Relaxed structures: PbGe3

Biaxial strain was applied to PbGe3 in the (110) plane. Positive strain is tensile. Indices refer to the conventional cell of the ordered crystal (P-4m2). On the cubic axes of the simpler crystal in which Ge and Pb aren't told apart, (110) is of the type {100}. The atoms and the rest of the lattice relaxed, so that the only stress is the imposed one.

PbGe3 (P-4m2), relaxed in MS2 (GPAW):
{"group": "P-4m2", "cell": {"a": 4.207, "c": 6.037}, "sites": [["Ge", "1a", 0, 0, 0], ["Ge", "2g", 0, 0.5, 0.226], ["Pb", "1c", 0.5, 0.5, 0.5]]}

PbGe3 (P-4m2), relaxed in BLYP (SIESTA):
{"group": "P-4m2", "cell": {"a": 4.416, "c": 6.38}, "sites": [["Ge", "1a", 0, 0, 0], ["Ge", "2g", 0, 0.5, 0.2251], ["Pb", "1c", 0.5, 0.5, 0.5]]}

PbGe3 (P-4m2), -1% biaxial strain in the (110) plane, relaxed in r2SCAN (VASP):
{"group": "C222", "cell": {"a": 5.914, "b": 6.026, "c": 6.014}, "sites": [["Ge", "2a", 0, 0, 0], ["Ge", "4k", 0.25, 0.25, 0.7752], ["Pb", "2c", 0, 0.5, 0.5]]}

PbGe3 (P-4m2), -1% biaxial strain in the (110) plane, relaxed in PBEsol (Quantum ESPRESSO):
{"group": "C222", "cell": {"a": 5.906, "b": 6.023, "c": 6.004}, "sites": [["Ge", "2a", 0, 0, 0], ["Ge", "4k", 0.25, 0.25, 0.7755], ["Pb", "2c", 0, 0.5, 0.5]]}

PbGe3 (P-4m2), -1% biaxial strain in the (110) plane, relaxed in WC (GPAW):
{"group": "C222", "cell": {"a": 5.916, "b": 6.033, "c": 5.994}, "sites": [["Ge", "2a", 0, 0, 0], ["Ge", "4k", 0.25, 0.25, 0.7748], ["Pb", "2c", 0, 0.5, 0.5]]}

PbGe3 (P-4m2), -1% biaxial strain in the (110) plane, relaxed in BLYP (SIESTA):
{"group": "C222", "cell": {"a": 6.184, "b": 6.3, "c": 6.316}, "sites": [["Ge", "2a", 0, 0, 0], ["Ge", "4k", 0.25, 0.25, 0.775], ["Pb", "2c", 0, 0.5, 0.5]]}

PbGe3 (P-4m2), -0.5% biaxial strain in the (110) plane, relaxed in r2SCAN (VASP):
{"group": "C222", "cell": {"a": 5.944, "b": 6.0, "c": 6.044}, "sites": [["Ge", "2a", 0, 0, 0], ["Ge", "4k", 0.25, 0.25, 0.7751], ["Pb", "2c", 0, 0.5, 0.5]]}

PbGe3 (P-4m2), -0.5% biaxial strain in the (110) plane, relaxed in PBEsol (Quantum ESPRESSO):
{"group": "C222", "cell": {"a": 5.936, "b": 5.994, "c": 6.034}, "sites": [["Ge", "2a", 0, 0, 0], ["Ge", "4k", 0.25, 0.25, 0.7754], ["Pb", "2c", 0, 0.5, 0.5]]}

PbGe3 (P-4m2), -0.5% biaxial strain in the (110) plane, relaxed in WC (GPAW):
{"group": "C222", "cell": {"a": 5.946, "b": 6.003, "c": 6.024}, "sites": [["Ge", "2a", 0, 0, 0], ["Ge", "4k", 0.25, 0.25, 0.7747], ["Pb", "2c", 0, 0.5, 0.5]]}

PbGe3 (P-4m2), -0.5% biaxial strain in the (110) plane, relaxed in BLYP (SIESTA):
{"group": "C222", "cell": {"a": 6.215, "b": 6.272, "c": 6.348}, "sites": [["Ge", "2a", 0, 0, 0], ["Ge", "4k", 0.25, 0.25, 0.775], ["Pb", "2c", 0, 0.5, 0.5]]}

PbGe3 (P-4m2), +0.5% biaxial strain in the (110) plane, relaxed in r2SCAN (VASP):
{"group": "C222", "cell": {"a": 5.947, "b": 6.004, "c": 6.105}, "sites": [["Ge", "2a", 0, 0, 0], ["Ge", "4k", 0.25, 0.25, 0.2249], ["Pb", "2c", 0, 0.5, 0.5]]}

PbGe3 (P-4m2), +0.5% biaxial strain in the (110) plane, relaxed in PBEsol (Quantum ESPRESSO):
{"group": "C222", "cell": {"a": 5.934, "b": 5.995, "c": 6.095}, "sites": [["Ge", "2a", 0, 0, 0], ["Ge", "4k", 0.25, 0.25, 0.2246], ["Pb", "2c", 0, 0.5, 0.5]]}

PbGe3 (P-4m2), +0.5% biaxial strain in the (110) plane, relaxed in WC (GPAW):
{"group": "C222", "cell": {"a": 5.943, "b": 6.005, "c": 6.085}, "sites": [["Ge", "2a", 0, 0, 0], ["Ge", "4k", 0.25, 0.25, 0.2254], ["Pb", "2c", 0, 0.5, 0.5]]}

PbGe3 (P-4m2), +0.5% biaxial strain in the (110) plane, relaxed in BLYP (SIESTA):
{"group": "C222", "cell": {"a": 6.22, "b": 6.278, "c": 6.412}, "sites": [["Ge", "2a", 0, 0, 0], ["Ge", "4k", 0.25, 0.25, 0.2251], ["Pb", "2c", 0, 0.5, 0.5]]}

PbGe3 (P-4m2), +1% biaxial strain in the (110) plane, relaxed in r2SCAN (VASP):
{"group": "C222", "cell": {"a": 5.92, "b": 6.034, "c": 6.135}, "sites": [["Ge", "2a", 0, 0, 0], ["Ge", "4k", 0.25, 0.25, 0.2249], ["Pb", "2c", 0, 0.5, 0.5]]}

PbGe3 (P-4m2), +1% biaxial strain in the (110) plane, relaxed in PBEsol (Quantum ESPRESSO):
{"group": "C222", "cell": {"a": 5.905, "b": 6.025, "c": 6.125}, "sites": [["Ge", "2a", 0, 0, 0], ["Ge", "4k", 0.25, 0.25, 0.2246], ["Pb", "2c", 0, 0.5, 0.5]]}

PbGe3 (P-4m2), +1% biaxial strain in the (110) plane, relaxed in WC (GPAW):
{"group": "C222", "cell": {"a": 5.913, "b": 6.035, "c": 6.115}, "sites": [["Ge", "2a", 0, 0, 0], ["Ge", "4k", 0.25, 0.25, 0.2254], ["Pb", "2c", 0, 0.5, 0.5]]}

PbGe3 (P-4m2), +1% biaxial strain in the (110) plane, relaxed in MS2 (GPAW):
{"group": "C222", "cell": {"a": 5.892, "b": 6.01, "c": 6.097}, "sites": [["Ge", "2a", 0, 0, 0], ["Ge", "4k", 0.25, 0.25, 0.226], ["Pb", "2c", 0, 0.5, 0.5]]}

PbGe3 (P-4m2), +1% biaxial strain in the (110) plane, relaxed in BLYP (SIESTA):
{"group": "C222", "cell": {"a": 6.198, "b": 6.309, "c": 6.444}, "sites": [["Ge", "2a", 0, 0, 0], ["Ge", "4k", 0.25, 0.25, 0.2252], ["Pb", "2c", 0, 0.5, 0.5]]}

PbGe3 (P-4m2), +1% biaxial strain in the (110) plane, other dimensions held, relaxed in r2SCAN (VASP):
{"group": "C222", "cell": {"a": 5.974, "b": 6.034, "c": 6.135}, "sites": [["Ge", "2a", 0, 0, 0], ["Ge", "4k", 0.25, 0.25, 0.225], ["Pb", "2c", 0, 0.5, 0.5]]}

PbGe3 (P-4m2), +1% biaxial strain in the (110) plane, other dimensions held, relaxed in PBEsol (Quantum ESPRESSO):
{"group": "C222", "cell": {"a": 5.965, "b": 6.025, "c": 6.125}, "sites": [["Ge", "2a", 0, 0, 0], ["Ge", "4k", 0.25, 0.25, 0.2247], ["Pb", "2c", 0, 0.5, 0.5]]}

PbGe3 (P-4m2), +1% biaxial strain in the (110) plane, other dimensions held, relaxed in WC (GPAW):
{"group": "C222", "cell": {"a": 5.976, "b": 6.035, "c": 6.115}, "sites": [["Ge", "2a", 0, 0, 0], ["Ge", "4k", 0.25, 0.25, 0.2254], ["Pb", "2c", 0, 0.5, 0.5]]}

PbGe3 (P-4m2), +1% biaxial strain in the (110) plane, other dimensions held, relaxed in BLYP (SIESTA):
{"group": "C222", "cell": {"a": 6.247, "b": 6.309, "c": 6.444}, "sites": [["Ge", "2a", 0, 0, 0], ["Ge", "4k", 0.25, 0.25, 0.2253], ["Pb", "2c", 0, 0.5, 0.5]]}
